Relaxed structures: Ga4TeSeS2

In Ga4TeSeS2, a fraction x of the Ga atoms was replaced by In. Every composition used one cell of 8 atoms with 4 of these sites, and the atoms and the lattice relaxed.

Ga4TeSeS2 (Cm), relaxed in PBEsol+D3(BJ) (SIESTA):
{"group": "Cm", "cell": {"a": 15.73, "b": 3.734, "c": 6.425, "beta": 95.98}, "sites": [["Ga", "2a", 0.0778, 0.5, 0.5183], ["Ga", "2a", 0.0799, 0, 0.0249], ["Ga", "2a", 0.4235, 0, 0.49], ["Ga", "2a", 0.4259, 0.5, 0.9686], ["S", "2a", 0.1443, 0, 0.3734], ["S", "2a", 0.3571, 0.5, 0.6297], ["Se", "2a", 0.1566, 0.5, 0.8733], ["Te", "2a", 0.335, 0, 0.1218]]}

InGa3TeSeS2 (Cm), relaxed in rVV10 (our DFT code):
{"group": "Cm", "cell": {"a": 16.552, "b": 3.928, "c": 6.748, "beta": 96.51}, "sites": [["Ga", "2a", 0.0764, 0, 0.0271], ["Ga", "2a", 0.0863, 0.5, 0.5193], ["Ga", "2a", 0.4243, 0.5, 0.9702], ["In", "2a", 0.4266, 0, 0.4858], ["S", "2a", 0.143, 0, 0.3687], ["S", "2a", 0.358, 0.5, 0.6418], ["Se", "2a", 0.1493, 0.5, 0.8815], ["Te", "2a", 0.3362, 0, 0.1055]]}

InGa3TeSeS2 (Cm), relaxed in HSE06+D3(BJ) (our DFT code):
{"group": "Cm", "cell": {"a": 16.19, "b": 3.802, "c": 6.544, "beta": 96.62}, "sites": [["Ga", "2a", 0.0768, 0, 0.0268], ["Ga", "2a", 0.0864, 0.5, 0.5202], ["Ga", "2a", 0.4244, 0.5, 0.9687], ["In", "2a", 0.4267, 0, 0.4871], ["S", "2a", 0.1437, 0, 0.37], ["S", "2a", 0.3558, 0.5, 0.6395], ["Se", "2a", 0.15, 0.5, 0.8822], ["Te", "2a", 0.3362, 0, 0.1055]]}

InGa3TeSeS2 (Cm), relaxed in PBEsol+D3(BJ) (SIESTA):
{"group": "Cm", "cell": {"a": 15.902, "b": 3.804, "c": 6.537, "beta": 96.72}, "sites": [["Ga", "2a", 0.0774, 0, 0.027], ["Ga", "2a", 0.0882, 0.5, 0.5202], ["Ga", "2a", 0.423, 0.5, 0.9668], ["In", "2a", 0.4259, 0, 0.4885], ["S", "2a", 0.1488, 0, 0.3705], ["S", "2a", 0.3496, 0.5, 0.6374], ["Se", "2a", 0.1547, 0.5, 0.8844], ["Te", "2a", 0.3323, 0, 0.1051]]}

In2Ga2TeSeS2 (Cm), relaxed in r2SCAN+D3(BJ) (our DFT code):
{"group": "Cm", "cell": {"a": 16.867, "b": 3.889, "c": 6.713, "beta": 95.83}, "sites": [["Ga", "2a", 0.0856, 0.5, 0.5241], ["Ga", "2a", 0.4177, 0.5, 0.9652], ["In", "2a", 0.0735, 0, 0.0201], ["In", "2a", 0.4302, 0, 0.4903], ["S", "2a", 0.1401, 0, 0.3812], ["S", "2a", 0.3601, 0.5, 0.6383], ["Se", "2a", 0.1541, 0.5, 0.8642], ["Te", "2a", 0.3387, 0, 0.1166]]}

In2Ga2TeSeS2 (Cm), relaxed in rVV10 (our DFT code):
{"group": "Cm", "cell": {"a": 16.788, "b": 3.973, "c": 6.859, "beta": 95.73}, "sites": [["Ga", "2a", 0.084, 0, 0.0338], ["Ga", "2a", 0.4127, 0, 0.4768], ["In", "2a", 0.0718, 0.5, 0.5104], ["In", "2a", 0.4247, 0.5, 0.9795], ["S", "2a", 0.1425, 0, 0.3604], ["S", "2a", 0.3566, 0.5, 0.6196], ["Se", "2a", 0.3424, 0, 0.1367], ["Te", "2a", 0.1652, 0.5, 0.8828]]}

In2Ga2TeSeS2 (Cm), relaxed in LDA (GPAW):
{"group": "Cm", "cell": {"a": 16.362, "b": 3.839, "c": 6.626, "beta": 95.97}, "sites": [["Ga", "2a", 0.086, 0.5, 0.5243], ["Ga", "2a", 0.4173, 0.5, 0.9667], ["In", "2a", 0.0752, 0, 0.0204], ["In", "2a", 0.4283, 0, 0.4898], ["S", "2a", 0.1441, 0, 0.3808], ["S", "2a", 0.3559, 0.5, 0.6358], ["Se", "2a", 0.1585, 0.5, 0.8664], ["Te", "2a", 0.3348, 0, 0.1158]]}

In2Ga2TeSeS2 (Cm), relaxed in HSE06+D3(BJ) (our DFT code):
{"group": "Cm", "cell": {"a": 16.402, "b": 3.849, "c": 6.657, "beta": 96.0}, "sites": [["Ga", "2a", 0.0839, 0, 0.0358], ["Ga", "2a", 0.4126, 0, 0.4755], ["In", "2a", 0.0718, 0.5, 0.5093], ["In", "2a", 0.4245, 0.5, 0.9796], ["S", "2a", 0.1445, 0, 0.3636], ["S", "2a", 0.3561, 0.5, 0.6182], ["Se", "2a", 0.3417, 0, 0.1346], ["Te", "2a", 0.1649, 0.5, 0.8834]]}

In2Ga2TeSeS2 (Cm), relaxed in PBEsol+D3(BJ) (SIESTA):
{"group": "Cm", "cell": {"a": 16.129, "b": 3.846, "c": 6.65, "beta": 96.08}, "sites": [["Ga", "2a", 0.086, 0, 0.0379], ["Ga", "2a", 0.4106, 0, 0.4757], ["In", "2a", 0.0721, 0.5, 0.5077], ["In", "2a", 0.4244, 0.5, 0.9797], ["S", "2a", 0.1506, 0, 0.3665], ["S", "2a", 0.3506, 0.5, 0.6175], ["Se", "2a", 0.3367, 0, 0.1325], ["Te", "2a", 0.169, 0.5, 0.8826]]}

In3GaTeSeS2 (Cm), relaxed in rVV10 (our DFT code):
{"group": "Cm", "cell": {"a": 16.938, "b": 4.056, "c": 6.98, "beta": 96.53}, "sites": [["Ga", "2a", 0.4171, 0.5, 0.9637], ["In", "2a", 0.0763, 0, 0.0229], ["In", "2a", 0.0869, 0.5, 0.523], ["In", "2a", 0.4197, 0, 0.4882], ["S", "2a", 0.1503, 0, 0.3699], ["S", "2a", 0.3545, 0.5, 0.6409], ["Se", "2a", 0.1591, 0.5, 0.8851], ["Te", "2a", 0.3362, 0, 0.1063]]}

In3GaTeSeS2 (Cm), relaxed in HSE06+D3(BJ) (our DFT code):
{"group": "Cm", "cell": {"a": 16.541, "b": 3.932, "c": 6.775, "beta": 96.7}, "sites": [["Ga", "2a", 0.0825, 0, 0.0378], ["In", "2a", 0.0806, 0.5, 0.5108], ["In", "2a", 0.4135, 0, 0.4762], ["In", "2a", 0.4234, 0.5, 0.9771], ["S", "2a", 0.1472, 0, 0.3614], ["S", "2a", 0.3492, 0.5, 0.6287], ["Se", "2a", 0.3404, 0, 0.1139], ["Te", "2a", 0.1632, 0.5, 0.8941]]}

In3GaTeSeS2 (Cm), relaxed in PBEsol+D3(BJ) (SIESTA):
{"group": "Cm", "cell": {"a": 16.259, "b": 3.933, "c": 6.768, "beta": 96.84}, "sites": [["Ga", "2a", 0.0842, 0, 0.0394], ["In", "2a", 0.0816, 0.5, 0.5091], ["In", "2a", 0.4117, 0, 0.4764], ["In", "2a", 0.4229, 0.5, 0.9775], ["S", "2a", 0.1537, 0, 0.3633], ["S", "2a", 0.3432, 0.5, 0.6283], ["Se", "2a", 0.3354, 0, 0.1116], ["Te", "2a", 0.1672, 0.5, 0.8944]]}

In4TeSeS2 (Cm), relaxed in r2SCAN+D3(BJ) (our DFT code):
{"group": "Cm", "cell": {"a": 17.329, "b": 4.03, "c": 6.943, "beta": 96.13}, "sites": [["In", "2a", 0.0781, 0, 0.0295], ["In", "2a", 0.0798, 0.5, 0.5155], ["In", "2a", 0.4168, 0.5, 0.9741], ["In", "2a", 0.4179, 0, 0.4789], ["S", "2a", 0.1427, 0, 0.3725], ["S", "2a", 0.3545, 0.5, 0.6251], ["Se", "2a", 0.3434, 0, 0.1242], ["Te", "2a", 0.1667, 0.5, 0.8802]]}

In4TeSeS2 (Cm), relaxed in rVV10 (our DFT code):
{"group": "Cm", "cell": {"a": 17.229, "b": 4.108, "c": 7.085, "beta": 96.02}, "sites": [["In", "2a", 0.084, 0.5, 0.5207], ["In", "2a", 0.085, 0, 0.0251], ["In", "2a", 0.4183, 0, 0.4854], ["In", "2a", 0.42, 0.5, 0.9706], ["S", "2a", 0.1485, 0, 0.3736], ["S", "2a", 0.3538, 0.5, 0.6287], ["Se", "2a", 0.1607, 0.5, 0.8748], ["Te", "2a", 0.3297, 0, 0.1212]]}

In4TeSeS2 (Cm), relaxed in LDA (GPAW):
{"group": "Cm", "cell": {"a": 16.754, "b": 3.96, "c": 6.825, "beta": 96.16}, "sites": [["In", "2a", 0.0792, 0, 0.0293], ["In", "2a", 0.0811, 0.5, 0.5155], ["In", "2a", 0.4156, 0.5, 0.9748], ["In", "2a", 0.4169, 0, 0.4785], ["S", "2a", 0.1471, 0, 0.3728], ["S", "2a", 0.3507, 0.5, 0.6248], ["Se", "2a", 0.3386, 0, 0.1236], ["Te", "2a", 0.1708, 0.5, 0.8807]]}

In4TeSeS2 (Cm), relaxed in HSE06+D3(BJ) (our DFT code):
{"group": "Cm", "cell": {"a": 16.809, "b": 3.983, "c": 6.876, "beta": 96.24}, "sites": [["In", "2a", 0.0836, 0.5, 0.5217], ["In", "2a", 0.0855, 0, 0.0258], ["In", "2a", 0.418, 0, 0.4856], ["In", "2a", 0.4205, 0.5, 0.9691], ["S", "2a", 0.1491, 0, 0.3758], ["S", "2a", 0.3522, 0.5, 0.6268], ["Se", "2a", 0.1611, 0.5, 0.8757], ["Te", "2a", 0.3299, 0, 0.1195]]}

In4TeSeS2 (Cm), relaxed in PBEsol+D3(BJ) (SIESTA):
{"group": "Cm", "cell": {"a": 16.529, "b": 3.979, "c": 6.877, "beta": 96.3}, "sites": [["In", "2a", 0.0845, 0.5, 0.5217], ["In", "2a", 0.087, 0, 0.0257], ["In", "2a", 0.4162, 0, 0.4877], ["In", "2a", 0.4196, 0.5, 0.967], ["S", "2a", 0.1546, 0, 0.3774], ["S", "2a", 0.3451, 0.5, 0.6256], ["Se", "2a", 0.1667, 0.5, 0.8759], ["Te", "2a", 0.3263, 0, 0.1191]]}
